Crystal record: Ta3Nb3CN5 (Cm)

The starting structure is that of NbN (P6_3/mmc), with 1/2 of the Nb replaced by Ta and 1/6 of the N replaced by C in one ordered arrangement.

Method
We optimised the atoms and lattice with plane-wave PBEsol in VASP, keeping the symmetry. For comparison we relaxed it with the machine-learned potential MACE-MPA-0.

Computing times, on virtual CPUs of a shared server
Method | k-points | One run
PBEsol (VASP) | 10×10×4 | 3 min on 4 CPUs
MACE-MPA-0 | n/a | under 1 s on 1 CPU
One run is the wall time to compute the 12-atom cell from scratch, at fixed geometry with those k-points, plus any analysis of its bands, orbitals and charges, which differs between methods.

The density of states is a broadened average over interpolated bands, and can be 20% or more from the value at the Fermi level itself. The formation energy's elemental references include diamond-cubic C.

Structure
The crystal is monoclinic (Cm). Its primitive cell in extended XYZ format, in Å:
12
Lattice="-2.974 0 0 1.487 6.0656 0.0001 0 -2.7955 -6.9927" pbc="T T T"
C -1.487 -1.396 -3.497
N -1.487 3.558 -1.153
N 0 0.006 -0.01
N 0 -0.295 -5.842
N 0 2.177 -4.664
N -1.487 1.094 -2.317
Nb -1.487 1.315 -6.022
Nb -1.487 -1.908 -5.637
Nb 0 5.172 -1.357
Ta 0 1.959 -0.96
Ta 0 0.188 -3.706
Ta -1.487 3.083 -3.296

Stability
At 0 K, MACE-MPA-0 finds no imaginary vibration in a supercell of 24 atoms.

Properties
Property | Method and value
Formation energy (eV/atom) | PBEsol gives −1.216, MACE-MPA-0 gives −0.986
Volume per atom (Å³) | PBEsol gives 10.51, MACE-MPA-0 gives 10.89
Bulk modulus (GPa) | MACE-MPA-0 gives 332
Density of states within 0.4 eV of E_F (states/eV per atom) | PBEsol gives 0.27

It has no band gap in PBEsol, and the states at the Fermi level are mainly Nb d and Ta d.